Trigonal Au4Li from first principles

Au4Li was derived from Au4Ag (R-3m; itself made from Au by substitution) by replacing Ag by Li.

PBE: plane-wave DFT (VASP), gave the structure
PET-MAD-S 1.6: machine-learned potential, relaxed for itself

Computing times, on virtual CPUs of a shared server
Method | k-points | One run
PBE (VASP) | 15×15×15 | 2.3 min on 2 CPUs
PET-MAD-S 1.6 | n/a | under 1 s on 1 CPU
One run is the wall time to compute the 5-atom cell from scratch, at fixed geometry with those k-points, plus any analysis of its bands, orbitals and charges, which differs between methods.

The density of states is a broadened average over interpolated bands, and can be 20% or more from the value at the Fermi level itself.

Formation energy (eV/atom): PBE gives −0.199, PET-MAD-S 1.6 gives −0.200
Volume per atom (Å³): PBE gives 17.16, PET-MAD-S 1.6 gives 16.85
Bulk modulus (GPa): PET-MAD-S 1.6 gives 103
Density of states at E_F (states/eV per atom): PBE gives 0.29

It has no band gap in PBE, and the states at the Fermi level are mainly Au d, Au p and Au s.

At 0 K, PET-MAD-S 1.6 finds no imaginary vibration in a supercell of 80 atoms.

data_Au4Li
_symmetry_space_group_name_H-M 'R-3m'
_symmetry_Int_Tables_number 166
_cell_length_a 2.879
_cell_length_b 2.879
_cell_length_c 35.851
_cell_angle_alpha 90
_cell_angle_beta 90
_cell_angle_gamma 120
loop_
_atom_site_label
_atom_site_fract_x
_atom_site_fract_y
_atom_site_fract_z
Li1 0 0 0.5
Au1 0 0 0.1066
Au2 0 0 0.2984